Tetragonal ZrRuSi2 from first principles

This crystal was built from TiNiSi2 (Pmc21; itself made from TiSi by substitution) by replacing Ni by Ir, then replacing Ir by Ru, then replacing Ti by Zr.

How was it computed?
The geometry is from PBE (VASP, 500 eV cutoff) under symmetry constraints. Values from WC (Quantum ESPRESSO) follow a separate relaxation.

Computing times, on virtual CPUs of a shared server
Method | k-points | One run
PBE (VASP) | 10×10×11 | not given
WC (Quantum ESPRESSO) | 10×10×11 | 88 s on 1 CPU
r2SCAN (VASP) | 10×10×11 | not given
One run is the wall time to compute the 4-atom cell from scratch, at fixed geometry with those k-points, plus any analysis of its bands, orbitals and charges, which differs between methods.

A machine-learned potential finds that this structure, once disturbed, distorts and gains at least 230 meV per atom. The density of states is a broadened average over interpolated bands, and can be 20% or more from the value at the Fermi level itself. The Fermi velocity is from interpolated bands, which at times puts it 10 to 20% too low.

Where are the atoms?
data_ZrRuSi2
_symmetry_space_group_name_H-M 'P4/mmm'
_symmetry_Int_Tables_number 123
_cell_length_a 3.997
_cell_length_b 3.997
_cell_length_c 3.829
_cell_angle_alpha 90
_cell_angle_beta 90
_cell_angle_gamma 90
loop_
_atom_site_label
_atom_site_fract_x
_atom_site_fract_y
_atom_site_fract_z
Si1 0 0.5 0
Zr1 0 0 0.5
Ru1 0.5 0.5 0.5

What does the calculation predict?
Formation energy (eV/atom): PBE gives −0.403, WC gives −0.458
Volume per atom (Å³): PBE gives 15.29, WC gives 14.94
Bulk modulus (GPa): PBE gives 166
Density of states at E_F (states/eV per atom): PBE gives 0.55, WC gives 0.53
Shear modulus (GPa): PBE gives 29
Highest phonon at Γ (cm⁻¹): PBE gives 363
Mean Fermi velocity (10⁵ m/s): PBE gives 4.9, WC gives 5.1

It has no band gap in PBE, and the states at the Fermi level are mainly Ru d and Zr d. The machine-learned potential SevenNet-l3i5 has no result, as it relaxes the parent to another structure.

What is known of its stability?
At 0 K, PBE finds it unstable, with imaginary vibration at the zone centre (down to 101i cm⁻¹).